Relaxed structures: MoSe2

Biaxial strain was applied to MoSe2 in the (100) plane. Positive strain is tensile. The atoms and the rest of the lattice relaxed, so that the only stress is the imposed one.

MoSe2 (C2/m), relaxed in vdW-DF2 (VASP):
{"group": "C2/m", "cell": {"a": 14.48, "b": 3.433, "c": 6.148, "beta": 110.74}, "sites": [["Mo", "4i", 0.2434, 0, 0.3056], ["Se", "4i", 0.1093, 0.5, 0.299], ["Se", "4i", 0.1447, 0, 0.8327]]}

MoSe2 (C2/m), relaxed in LDA (SIESTA):
{"group": "C2/m", "cell": {"a": 13.298, "b": 3.276, "c": 5.898, "beta": 113.08}, "sites": [["Mo", "4i", 0.2423, 0, 0.3029], ["Se", "4i", 0.0969, 0.5, 0.2866], ["Se", "4i", 0.1377, 0, 0.8229]]}

MoSe2 (C2/m), +0.75% biaxial strain in the (100) plane, relaxed in r2SCAN+rVV10 (our DFT code):
{"group": "C2/m", "cell": {"a": 13.814, "b": 3.32, "c": 5.977, "beta": 112.01}, "sites": [["Mo", "4i", 0.2431, 0, 0.3042], ["Se", "4i", 0.1058, 0.5, 0.2939], ["Se", "4i", 0.1431, 0, 0.8295]]}

MoSe2 (C2/m), +0.75% biaxial strain in the (100) plane, relaxed in rVV10 (our DFT code):
{"group": "C2/m", "cell": {"a": 13.771, "b": 3.373, "c": 6.084, "beta": 112.78}, "sites": [["Mo", "4i", 0.2428, 0, 0.3042], ["Se", "4i", 0.1022, 0.5, 0.2906], ["Se", "4i", 0.1408, 0, 0.8263]]}

MoSe2 (C2/m), +0.75% biaxial strain in the (100) plane, relaxed in vdW-DF2 (VASP):
{"group": "C2/m", "cell": {"a": 14.417, "b": 3.458, "c": 6.193, "beta": 111.27}, "sites": [["Mo", "4i", 0.2433, 0, 0.3057], ["Se", "4i", 0.1089, 0.5, 0.2971], ["Se", "4i", 0.1447, 0, 0.8313]]}

MoSe2 (C2/m), +0.75% biaxial strain in the (100) plane, relaxed in LDA (SIESTA):
{"group": "C2/m", "cell": {"a": 13.183, "b": 3.3, "c": 5.942, "beta": 113.45}, "sites": [["Mo", "4i", 0.2422, 0, 0.3033], ["Se", "4i", 0.0959, 0.5, 0.286], ["Se", "4i", 0.1378, 0, 0.8231]]}

MoSe2 (C2/m), +1.5% biaxial strain in the (100) plane, relaxed in r2SCAN+rVV10 (our DFT code):
{"group": "C2/m", "cell": {"a": 13.69, "b": 3.345, "c": 6.022, "beta": 112.6}, "sites": [["Mo", "4i", 0.243, 0, 0.3045], ["Se", "4i", 0.1046, 0.5, 0.2921], ["Se", "4i", 0.1429, 0, 0.8283]]}

MoSe2 (C2/m), +1.5% biaxial strain in the (100) plane, relaxed in rVV10 (our DFT code):
{"group": "C2/m", "cell": {"a": 13.68, "b": 3.398, "c": 6.13, "beta": 113.2}, "sites": [["Mo", "4i", 0.2428, 0, 0.3045], ["Se", "4i", 0.1014, 0.5, 0.2895], ["Se", "4i", 0.1409, 0, 0.8257]]}

MoSe2 (C2/m), +1.5% biaxial strain in the (100) plane, relaxed in vdW-DF2 (VASP):
{"group": "C2/m", "cell": {"a": 14.318, "b": 3.484, "c": 6.239, "beta": 111.78}, "sites": [["Mo", "4i", 0.2433, 0, 0.3059], ["Se", "4i", 0.1082, 0.5, 0.2956], ["Se", "4i", 0.1446, 0, 0.8301]]}

MoSe2 (C2/m), +1.5% biaxial strain in the (100) plane, relaxed in LDA (SIESTA):
{"group": "C2/m", "cell": {"a": 13.057, "b": 3.325, "c": 5.986, "beta": 113.78}, "sites": [["Mo", "4i", 0.2421, 0, 0.3039], ["Se", "4i", 0.0947, 0.5, 0.2854], ["Se", "4i", 0.138, 0, 0.8234]]}

MoSe2 (C2/m), +2.25% biaxial strain in the (100) plane, relaxed in r2SCAN+rVV10 (our DFT code):
{"group": "C2/m", "cell": {"a": 13.523, "b": 3.369, "c": 6.066, "beta": 113.05}, "sites": [["Mo", "4i", 0.243, 0, 0.305], ["Se", "4i", 0.1031, 0.5, 0.2908], ["Se", "4i", 0.1425, 0, 0.8273]]}

MoSe2 (C2/m), +2.25% biaxial strain in the (100) plane, relaxed in rVV10 (our DFT code):
{"group": "C2/m", "cell": {"a": 13.533, "b": 3.423, "c": 6.175, "beta": 113.49}, "sites": [["Mo", "4i", 0.2428, 0, 0.3052], ["Se", "4i", 0.1003, 0.5, 0.2889], ["Se", "4i", 0.1409, 0, 0.8255]]}

MoSe2 (C2/m), +2.25% biaxial strain in the (100) plane, relaxed in vdW-DF2 (VASP):
{"group": "C2/m", "cell": {"a": 14.139, "b": 3.51, "c": 6.285, "beta": 112.14}, "sites": [["Mo", "4i", 0.2435, 0, 0.3067], ["Se", "4i", 0.1068, 0.5, 0.2944], ["Se", "4i", 0.1443, 0, 0.8289]]}

MoSe2 (C2/m), +2.25% biaxial strain in the (100) plane, relaxed in LDA (SIESTA):
{"group": "C2/m", "cell": {"a": 12.95, "b": 3.349, "c": 6.03, "beta": 114.03}, "sites": [["Mo", "4i", 0.2421, 0, 0.3044], ["Se", "4i", 0.094, 0.5, 0.2851], ["Se", "4i", 0.1384, 0, 0.824]]}

MoSe2 (C2/m), +2.25% biaxial strain in the (100) plane, other dimensions held, relaxed in r2SCAN+rVV10 (our DFT code):
{"group": "C2/m", "cell": {"a": 13.964, "b": 3.369, "c": 6.066, "beta": 111.92}, "sites": [["Mo", "4i", 0.2433, 0, 0.3052], ["Se", "4i", 0.1085, 0.5, 0.2964], ["Se", "4i", 0.1458, 0, 0.8322]]}

MoSe2 (C2/m), +2.25% biaxial strain in the (100) plane, other dimensions held, relaxed in rVV10 (our DFT code):
{"group": "C2/m", "cell": {"a": 13.925, "b": 3.423, "c": 6.175, "beta": 112.77}, "sites": [["Mo", "4i", 0.243, 0, 0.3052], ["Se", "4i", 0.1048, 0.5, 0.2924], ["Se", "4i", 0.1434, 0, 0.8285]]}

MoSe2 (C2/m), +2.25% biaxial strain in the (100) plane, other dimensions held, relaxed in vdW-DF2 (VASP):
{"group": "C2/m", "cell": {"a": 14.533, "b": 3.51, "c": 6.286, "beta": 111.2}, "sites": [["Mo", "4i", 0.2436, 0, 0.3067], ["Se", "4i", 0.1112, 0.5, 0.2993], ["Se", "4i", 0.1469, 0, 0.8331]]}

MoSe2 (C2/m), +2.25% biaxial strain in the (100) plane, other dimensions held, relaxed in LDA (SIESTA):
{"group": "C2/m", "cell": {"a": 13.344, "b": 3.349, "c": 6.031, "beta": 113.5}, "sites": [["Mo", "4i", 0.2424, 0, 0.3046], ["Se", "4i", 0.0987, 0.5, 0.2873], ["Se", "4i", 0.1407, 0, 0.8254]]}
